Relaxed structures: ZnGa6SnN8

One point defect at a time was put into ZnGa6SnN8: Zn-on-Ga antisite (site 5 of 6); Ga interstitial. The perfect cell has 32 atoms. Its lattice was held, and the atoms relaxed.

ZnGa6SnN8 (Pm), relaxed in r2SCAN:
{"group": "Pm", "cell": {"a": 5.58, "b": 3.232, "c": 10.54, "beta": 90.01}, "sites": [["Ga", "1a", 0.0017, 0, 0.5004], ["Ga", "1a", 0.6695, 0, 0.7421], ["Ga", "1a", 0.6738, 0, 0.2572], ["Ga", "1b", 0.1596, 0.5, 0.2556], ["Ga", "1b", 0.1637, 0.5, 0.7482], ["Ga", "1b", 0.4987, 0.5, 0.5012], ["N", "1a", 0.0008, 0, 0.1978], ["N", "1a", 0.0009, 0, 0.6853], ["N", "1a", 0.6656, 0, 0.4419], ["N", "1a", 0.6733, 0, 0.9286], ["N", "1b", 0.1586, 0.5, 0.9303], ["N", "1b", 0.1673, 0.5, 0.4416], ["N", "1b", 0.5002, 0.5, 0.687], ["N", "1b", 0.5004, 0.5, 0.1967], ["Sn", "1b", 0.4943, 0.5, 0.9982], ["Zn", "1a", 0.0049, 0, 0.0043]]}

ZnGa6SnN8 (Pm), relaxed in PBEsol:
{"group": "Pm", "cell": {"a": 5.576, "b": 3.23, "c": 10.538, "beta": 90.01}, "sites": [["Ga", "1a", 0.0017, 0, 0.5004], ["Ga", "1a", 0.6695, 0, 0.7422], ["Ga", "1a", 0.6738, 0, 0.2569], ["Ga", "1b", 0.1596, 0.5, 0.2554], ["Ga", "1b", 0.1636, 0.5, 0.7483], ["Ga", "1b", 0.4987, 0.5, 0.5012], ["N", "1a", 0.0009, 0, 0.1971], ["N", "1a", 0.001, 0, 0.6853], ["N", "1a", 0.6656, 0, 0.4418], ["N", "1a", 0.6751, 0, 0.9287], ["N", "1b", 0.157, 0.5, 0.9307], ["N", "1b", 0.1672, 0.5, 0.4415], ["N", "1b", 0.5, 0.5, 0.6871], ["N", "1b", 0.5003, 0.5, 0.1968], ["Sn", "1b", 0.4941, 0.5, 0.9982], ["Zn", "1a", 0.0052, 0, 0.0047]]}

ZnGa6SnN8 (Pm), relaxed in r2SCAN+D3(BJ):
{"group": "Pm", "cell": {"a": 5.562, "b": 3.223, "c": 10.508, "beta": 90.01}, "sites": [["Ga", "1a", 0.0018, 0, 0.5004], ["Ga", "1a", 0.6696, 0, 0.7421], ["Ga", "1a", 0.6737, 0, 0.2572], ["Ga", "1b", 0.1597, 0.5, 0.2556], ["Ga", "1b", 0.1636, 0.5, 0.7482], ["Ga", "1b", 0.4987, 0.5, 0.5013], ["N", "1a", 0.0008, 0, 0.1977], ["N", "1a", 0.001, 0, 0.6852], ["N", "1a", 0.6656, 0, 0.4419], ["N", "1a", 0.6737, 0, 0.9285], ["N", "1b", 0.1582, 0.5, 0.9303], ["N", "1b", 0.1673, 0.5, 0.4416], ["N", "1b", 0.5001, 0.5, 0.6871], ["N", "1b", 0.5005, 0.5, 0.1968], ["Sn", "1b", 0.4944, 0.5, 0.9982], ["Zn", "1a", 0.0049, 0, 0.0045]]}

A neutral Zn-on-Ga antisite (site 5 of 6) in ZnGa6SnN8 (Pm), 32-atom cell, relaxed in r2SCAN:
32
Lattice="-5.5799 -3.2324 -0.0006 5.5799 -3.2324 0.0006 0.0011 -3.2324 10.5401" pbc="T T T"
N 0.883 -4.848 0.741
N 3.757 -3.232 0.749
N 0.883 -1.617 0.741
N -1.823 -3.232 0.766
Ga 0.916 -4.847 2.673
Ga -1.846 -3.232 2.737
Ga 3.731 -3.232 2.721
Ga 0.916 -1.618 2.673
N 0.005 -6.465 3.317
N -2.792 -4.854 3.29
N 2.788 -4.843 3.29
N 0.013 -3.232 3.31
Ga 0.009 -6.465 5.278
Ga 2.793 -4.857 5.265
Ga -2.787 -4.84 5.265
Ga 0.001 -3.232 5.271
N -1.859 -3.232 5.811
N -1.864 -6.465 5.881
N -4.645 -4.849 5.886
N 0.935 -4.848 5.886
Ga 0.899 -8.088 7.848
Ga -1.836 -6.465 7.832
Zn 3.75 -6.465 7.81
Ga 0.899 -4.841 7.848
N 0.002 -6.465 8.468
N -2.809 -4.89 8.479
N 2.771 -4.808 8.479
N 0.055 -3.232 8.501
Sn 2.767 -8.087 10.531
Zn 0.018 -6.465 10.486
Sn 2.767 -4.843 10.531
Zn 0.018 -3.232 10.476

A neutral Zn-on-Ga antisite (site 5 of 6) in ZnGa6SnN8 (Pm), 32-atom cell, relaxed in PBEsol:
32
Lattice="-5.5759 -3.2303 -0.0003 5.5759 -3.2303 0.0003 0.0006 -3.2303 10.5377" pbc="T T T"
N 0.875 -4.844 0.737
N 3.763 -3.23 0.748
N 0.875 -1.616 0.737
N -1.812 -3.23 0.765
Ga 0.915 -4.843 2.67
Ga -1.845 -3.23 2.736
Ga 3.728 -3.23 2.719
Ga 0.915 -1.617 2.67
N 0.005 -6.461 3.316
N -2.791 -4.851 3.289
N 2.785 -4.84 3.29
N 0.013 -3.23 3.31
Ga 0.009 -6.461 5.277
Ga 2.791 -4.854 5.265
Ga -2.785 -4.837 5.265
Ga 0 -3.23 5.271
N -1.859 -3.23 5.817
N -1.863 -6.461 5.881
N -4.642 -4.846 5.886
N 0.934 -4.845 5.887
Ga 0.897 -8.083 7.848
Ga -1.834 -6.461 7.832
Zn 3.748 -6.461 7.81
Ga 0.897 -4.838 7.848
N 0.003 -6.461 8.473
N -2.804 -4.881 8.472
N 2.772 -4.809 8.473
N 0.05 -3.23 8.504
Sn 2.764 -8.082 10.526
Zn 0.019 -6.461 10.48
Sn 2.764 -4.839 10.526
Zn 0.019 -3.23 10.469

A neutral Zn-on-Ga antisite (site 5 of 6) in ZnGa6SnN8 (Pm), 32-atom cell, relaxed in r2SCAN+D3(BJ):
32
Lattice="-5.562 -3.2226 -0.0005 5.562 -3.2226 0.0005 0.0009 -3.2226 10.5085" pbc="T T T"
N 0.878 -4.833 0.738
N 3.746 -3.223 0.748
N 0.878 -1.612 0.738
N -1.815 -3.223 0.765
Ga 0.913 -4.832 2.665
Ga -1.84 -3.223 2.729
Ga 3.72 -3.223 2.713
Ga 0.913 -1.613 2.665
N 0.005 -6.445 3.307
N -2.783 -4.839 3.28
N 2.779 -4.828 3.28
N 0.013 -3.223 3.301
Ga -2.778 -4.826 5.249
Ga 2.784 -4.842 5.25
Ga 0.009 -6.445 5.263
Ga 0.001 -3.223 5.257
N -1.854 -3.223 5.793
N -1.858 -6.445 5.863
N -4.63 -4.834 5.869
N 0.932 -4.834 5.869
Ga 0.896 -8.064 7.825
Ga -1.83 -6.445 7.808
Zn 3.738 -6.445 7.787
Ga 0.896 -4.827 7.825
N 0.002 -6.445 8.443
N -2.799 -4.874 8.452
N 2.763 -4.794 8.452
N 0.054 -3.223 8.475
Zn 0.018 -3.223 10.443
Sn 2.759 -8.062 10.498
Zn 0.018 -6.445 10.453
Sn 2.759 -4.828 10.498

A neutral Ga interstitial in ZnGa6SnN8 (Pm), 32-atom cell, relaxed in r2SCAN:
33
Lattice="-5.5799 -3.2324 -0.0006 5.5799 -3.2324 0.0006 0.0011 -3.2324 10.5401" pbc="T T T"
Zn 0.002 -6.267 0.159
N 1.139 -4.932 0.849
Zn -0.044 -3.491 0.848
N 0.816 -1.659 0.771
N 3.746 -3.173 0.881
N -1.96 -3.394 0.975
Ga 0.887 -1.641 2.733
Ga 1.027 -4.959 2.78
Ga 3.721 -3.242 2.776
Ga -1.931 -3.332 2.858
N 0.005 -6.501 3.345
N -0.001 -3.318 3.272
N -2.868 -4.925 3.393
N 2.856 -4.886 3.359
Ga -0.002 -3.271 5.214
Ga 0.004 -6.499 5.273
Ga -2.846 -4.895 5.31
Ga 2.855 -4.878 5.259
N 0.973 -4.865 5.742
N -1.856 -6.479 5.829
N -1.85 -3.292 5.838
N -4.712 -4.903 5.866
Ga 1.109 -4.823 7.609
Ga -1.844 -6.45 7.741
Ga 0.866 -8.122 7.819
Ga 3.755 -6.525 7.777
N 0.068 -6.408 8.217
N -2.884 -4.865 8.301
N 2.902 -4.862 8.347
N 0.031 -3.342 8.453
Ga -0.307 -5.156 9.62
Sn -2.608 -4.893 10.51
Sn 2.714 -4.906 10.522

A neutral Ga interstitial in ZnGa6SnN8 (Pm), 32-atom cell, relaxed in PBEsol:
33
Lattice="-5.5759 -3.2303 -0.0003 5.5759 -3.2303 0.0003 0.0006 -3.2303 10.5377" pbc="T T T"
Zn 0.007 -6.271 0.114
N 0.818 -1.66 0.771
N 1.127 -4.95 0.851
Zn -0.032 -3.495 0.873
N 3.759 -3.169 0.866
N -1.947 -3.38 0.969
Ga 0.888 -1.638 2.733
Ga 1.025 -4.964 2.784
Ga 3.722 -3.239 2.766
Ga -1.929 -3.328 2.858
N 0.002 -6.5 3.349
N 0.001 -3.318 3.268
N -2.862 -4.923 3.389
N 2.855 -4.879 3.357
Ga -0.004 -3.267 5.211
Ga 0.002 -6.493 5.278
Ga -2.842 -4.89 5.309
Ga 2.852 -4.872 5.26
N 0.971 -4.858 5.742
N -1.857 -6.474 5.832
N -1.849 -3.287 5.841
N -4.708 -4.899 5.858
Ga 1.099 -4.809 7.615
Ga -1.846 -6.444 7.745
Ga 0.867 -8.116 7.809
Ga 3.754 -6.517 7.783
N 0.07 -6.408 8.201
N -2.881 -4.858 8.303
N 2.893 -4.857 8.36
N 0.031 -3.323 8.458
Ga -0.322 -5.193 9.628
Sn -2.623 -4.88 10.505
Sn 2.715 -4.895 10.52

A neutral Ga interstitial in ZnGa6SnN8 (Pm), 32-atom cell, relaxed in r2SCAN+D3(BJ):
33
Lattice="-5.562 -3.2226 -0.0005 5.562 -3.2226 0.0005 0.0009 -3.2226 10.5085" pbc="T T T"
Zn 0.002 -6.246 0.162
N 1.136 -4.913 0.844
Zn -0.05 -3.481 0.844
N 0.809 -1.651 0.771
N 3.734 -3.162 0.877
N -1.961 -3.383 0.971
Ga 0.882 -1.636 2.725
Ga 1.024 -4.942 2.771
Ga 3.709 -3.231 2.768
Ga -1.926 -3.323 2.851
N 0.005 -6.48 3.335
N 2.848 -4.87 3.349
N -0.002 -3.309 3.261
N -2.861 -4.912 3.384
Ga 2.848 -4.863 5.245
Ga -0.002 -3.263 5.197
Ga 0.005 -6.479 5.258
Ga -2.838 -4.881 5.296
N 0.971 -4.85 5.723
N -1.849 -6.459 5.813
N -4.699 -4.89 5.849
N -1.844 -3.283 5.82
Ga 1.11 -4.81 7.586
Ga -1.833 -6.43 7.721
Ga 0.862 -8.1 7.797
Ga 3.745 -6.507 7.754
N 0.073 -6.39 8.195
N -2.874 -4.852 8.275
N 2.899 -4.848 8.321
N 0.034 -3.334 8.427
Ga -0.304 -5.139 9.592
Sn -2.601 -4.876 10.474
Sn 2.701 -4.892 10.487
